Relaxed structures: CuO

In CuO, one O atom in 16 was replaced by H, N or F. All runs used one cell of 32 atoms, in which the atoms and the lattice relaxed.

H substituting for O in CuO (P42/mmc), 1 in 16, relaxed in PBE:
{"group": "I-42m", "cell": {"a": 8.299, "c": 10.271}, "sites": [["Cu", "8i", 0.117, 0.117, 0.1168], ["Cu", "8i", 0.1268, 0.1268, 0.6262], ["Cu", "16j", 0.122, 0.3717, 0.8752], ["H", "2a", 0, 0, 0], ["O", "2b", 0, 0, 0.5], ["O", "4c", 0, 0.5, 0], ["O", "4d", 0, 0.5, 0.25], ["O", "4e", 0, 0, 0.2477], ["O", "8i", 0.2457, 0.2457, 0.7531], ["O", "8i", 0.2475, 0.2475, 0.0013]]}

N substituting for O in CuO (P42/mmc), 1 in 16, relaxed in PBE:
{"group": "I-42m", "cell": {"a": 8.332, "c": 10.283}, "sites": [["Cu", "8i", 0.1234, 0.1234, 0.121], ["Cu", "8i", 0.1254, 0.1254, 0.6253], ["Cu", "16j", 0.1247, 0.3747, 0.3744], ["N", "2a", 0, 0, 0], ["O", "2b", 0, 0, 0.5], ["O", "4c", 0, 0.5, 0], ["O", "4d", 0, 0.5, 0.25], ["O", "4e", 0, 0, 0.2479], ["O", "8i", 0.2489, 0.2489, 0.2491], ["O", "8i", 0.25, 0.25, 0.4993]]}

F substituting for O in CuO (P42/mmc), 1 in 16, relaxed in PBE:
{"group": "I-42m", "cell": {"a": 8.366, "c": 10.362}, "sites": [["Cu", "8i", 0.1244, 0.1244, 0.6254], ["Cu", "8i", 0.1302, 0.1302, 0.1366], ["Cu", "16j", 0.1215, 0.3721, 0.8776], ["F", "2a", 0, 0, 0], ["O", "2b", 0, 0, 0.5], ["O", "4c", 0, 0.5, 0], ["O", "4d", 0, 0.5, 0.25], ["O", "4e", 0, 0, 0.2515], ["O", "8i", 0.2419, 0.2419, 0.757], ["O", "8i", 0.2493, 0.2493, 0.0043]]}
